Computed properties of BiVSe4 (P3m1)

The starting structure is that of SnS2 (P6_3mc), with Sn replaced by equal parts of Bi and V and S replaced by Se in one ordered arrangement.

Method
PBE+D3(BJ): plane-wave DFT (VASP), gave the structure

Computing times, on virtual CPUs of a shared server
Method | k-points | One run
PBE+D3(BJ) (VASP) | 11×11×3 | 2.2 min on 6 CPUs
r2SCAN+rVV10 (VASP) | 11×11×3 | 16 min on 8 CPUs
One run is the wall time to compute the 6-atom cell from scratch, at fixed geometry with those k-points, plus any analysis of its bands, orbitals and charges, which differs between methods.

A machine-learned potential finds that this structure, once disturbed, distorts and gains at least 22 meV per atom. The density of states is a broadened average over interpolated bands, and can be 20% or more from the value at the Fermi level itself. The spins were started parallel, and another order may lie lower.

Structure
The crystal is trigonal (P3m1). Its primitive cell in POSCAR format:
BiVSe4
1.0
3.6833 0 0
-1.8416 3.1898 0
0 0 11.8835
V Se Bi
1 4 1
Direct
0.6667 0.3333 0.1263
0.6667 0.3333 0.7825
0.3333 0.6667 0.2443
0 0 0.0082
0 0 0.4646
0.3333 0.6667 0.6241

Properties
Method | Formation energy (eV/atom) | Spin moment per atom (μB) | Volume per atom (Å³) | Density of states at E_F (states/eV per atom)
PBE+D3(BJ) | −0.281 | 0.18 | 23.27 | 0.78

It has no band gap in PBE+D3(BJ), and the states at the Fermi level are mainly V d and Se p. Local-orbital LDA in the program CP2K has no result, as it didn't converge within the allowed steps.